Relaxed structures: CuO2Br

The outermost plane of Cu on both faces of a (11-20) film of CuO2Br was replaced by Co, Ni or Ag. The film has 24 atoms in its cell. They relaxed, at the in-plane lattice that an earlier step gave it.

A (11-20) film of CuO2Br, about 9 Å thick (on the ordered crystal's own axes), spin-polarized, relaxed in PBEsol (our DFT code):
24
Lattice="6.1174 0 0 -1.6204 5.2068 0 0 0 20.871" pbc="T T F"
O 3.493 1.796 6.541
Br -0.81 2.603 6.452
O 1.004 3.411 6.541
Cu 3.059 0 6.725
Cu 2.249 2.603 8.002
Br 0 0 8.052
O 1.819 0.687 8.134
O 2.678 4.52 8.134
O 3.435 1.983 9.62
Br -0.81 2.603 9.633
O 1.062 3.224 9.62
Cu 3.059 0 9.683
Br 0 0 11.238
Cu 2.249 2.603 11.188
O 1.872 0.62 11.251
O 2.625 4.587 11.251
O 3.488 1.916 12.737
O 1.009 3.291 12.737
Br -0.81 2.603 12.819
Cu 3.059 0 12.869
Cu 2.249 2.603 14.146
O 1.814 0.808 14.33
O 2.683 4.399 14.33
Br 0 0 14.419

A (11-20) film of CuO2Br, about 9 Å thick (on the ordered crystal's own axes), spin-polarized, relaxed in BLYP (SIESTA):
24
Lattice="6.1174 0 0 -1.6204 5.2068 0 0 0 20.871" pbc="T T F"
Br -0.81 2.603 5.962
O 3.447 1.812 6.105
O 1.05 3.395 6.105
Cu 3.059 0 6.351
Br 0 0 7.803
Cu 2.249 2.603 7.815
O 1.866 0.688 7.889
O 2.631 4.519 7.889
Cu 3.059 0 9.609
O 3.413 1.951 9.56
Br -0.81 2.603 9.564
O 1.084 3.256 9.56
Br 0 0 11.307
O 1.895 0.652 11.311
Cu 2.249 2.603 11.262
O 2.602 4.554 11.311
O 3.441 1.915 12.982
O 1.056 3.292 12.982
Cu 3.059 0 13.056
Br -0.81 2.603 13.068
Cu 2.249 2.603 14.52
O 1.86 0.792 14.766
O 2.637 4.415 14.766
Br 0 0 14.909

A (11-20) film of CuO2Br, about 9 Å thick (on the ordered crystal's own axes), with Co for the outermost Cu, spin-polarized, relaxed in PBEsol (our DFT code):
24
Lattice="6.1174 0 0 -1.6204 5.2068 0 0 0 20.9696" pbc="T T F"
Br -0.81 2.603 6.3
O 3.481 1.674 6.512
O 1.016 3.533 6.512
Co 3.059 0 6.84
Br 0 0 8.032
Cu 2.249 2.603 8.03
O 1.864 0.641 8.134
O 2.633 4.566 8.134
O 3.439 1.967 9.651
Br -0.81 2.603 9.673
O 1.058 3.24 9.651
Cu 3.059 0 9.777
Cu 2.249 2.603 11.192
Br 0 0 11.297
O 1.868 0.636 11.319
O 2.629 4.57 11.319
O 3.443 1.963 12.835
O 1.054 3.244 12.835
Cu 3.059 0 12.939
Br -0.81 2.603 12.937
Co 2.249 2.603 14.129
O 1.826 0.93 14.458
O 2.671 4.277 14.458
Br 0 0 14.67

A (11-20) film of CuO2Br, about 9 Å thick (on the ordered crystal's own axes), with Ni for the outermost Cu, spin-polarized, relaxed in PBEsol (our DFT code):
24
Lattice="6.1174 0 0 -1.6204 5.2068 0 0 0 20.9696" pbc="T T F"
Br -0.81 2.603 6.435
O 3.461 1.743 6.597
O 1.036 3.464 6.597
Ni 3.059 0 6.854
Cu 2.249 2.603 8.044
Br 0 0 8.058
O 1.854 0.624 8.167
O 2.643 4.583 8.167
O 3.427 1.993 9.651
Br -0.81 2.603 9.672
O 1.07 3.214 9.651
Cu 3.059 0 9.765
Cu 2.249 2.603 11.204
Br 0 0 11.298
O 1.88 0.61 11.318
O 2.617 4.597 11.318
O 3.453 1.98 12.802
O 1.044 3.227 12.802
Cu 3.059 0 12.925
Br -0.81 2.603 12.912
Ni 2.249 2.603 14.116
O 1.846 0.86 14.373
O 2.651 4.346 14.373
Br 0 0 14.535

A (11-20) film of CuO2Br, about 9 Å thick (on the ordered crystal's own axes), with Ni for the outermost Cu, spin-polarized, relaxed in BLYP (SIESTA):
24
Lattice="6.1174 0 0 -1.6204 5.2068 0 0 0 20.9696" pbc="T T F"
Br -0.81 2.603 5.919
O 3.425 1.739 6.139
O 1.072 3.468 6.139
Ni 3.059 0 6.493
Br 0 0 7.773
Cu 2.249 2.603 7.828
O 1.895 0.649 7.897
O 2.602 4.557 7.897
O 3.408 1.94 9.584
Br -0.81 2.603 9.596
O 1.089 3.267 9.584
Cu 3.059 0 9.693
Cu 2.249 2.603 11.276
Br 0 0 11.374
O 1.899 0.664 11.386
O 2.598 4.543 11.386
Cu 3.059 0 13.142
O 3.412 1.954 13.073
O 1.085 3.253 13.073
Br -0.81 2.603 13.196
Ni 2.249 2.603 14.476
O 1.882 0.865 14.831
O 2.615 4.342 14.831
Br 0 0 15.05

A (11-20) film of CuO2Br, about 9 Å thick (on the ordered crystal's own axes), with Ag for the outermost Cu, relaxed in PBEsol (our DFT code):
24
Lattice="6.1174 0 0 -1.6204 5.2068 0 0 0 20.9696" pbc="T T F"
Ag 3.059 0 6.457
O 3.457 2.022 6.542
Br -0.81 2.603 6.531
O 1.04 3.185 6.542
Cu 2.249 2.603 8.075
Br 0 0 8.16
O 1.813 0.697 8.246
O 2.684 4.51 8.246
Cu 3.059 0 9.721
O 3.435 2.008 9.679
Br -0.81 2.603 9.684
O 1.062 3.199 9.679
Cu 2.249 2.603 11.249
Br 0 0 11.285
O 1.873 0.596 11.291
O 2.624 4.611 11.291
O 3.494 1.907 12.724
O 1.003 3.3 12.724
Br -0.81 2.603 12.809
Cu 3.059 0 12.894
Br 0 0 14.439
O 1.851 0.582 14.428
O 2.646 4.625 14.428
Ag 2.249 2.603 14.512

A (11-20) film of CuO2Br, about 9 Å thick (on the ordered crystal's own axes), with Ag for the outermost Cu, relaxed in BLYP (SIESTA):
24
Lattice="6.1174 0 0 -1.6204 5.2068 0 0 0 20.9696" pbc="T T F"
Br -0.81 2.603 6.044
Ag 3.059 0 6.082
O 3.403 2.061 6.117
O 1.094 3.146 6.117
Br 0 0 7.919
Cu 2.249 2.603 7.886
O 1.856 0.702 7.998
O 2.641 4.504 7.998
Cu 3.059 0 9.642
O 3.412 1.969 9.619
Br -0.81 2.603 9.616
O 1.085 3.238 9.619
Cu 2.249 2.603 11.327
Br 0 0 11.353
O 1.895 0.635 11.351
O 2.602 4.572 11.351
O 3.451 1.901 12.972
O 1.046 3.306 12.972
Cu 3.059 0 13.083
Br -0.81 2.603 13.051
Br 0 0 14.925
O 1.904 0.542 14.852
Ag 2.249 2.603 14.887
O 2.593 4.665 14.852
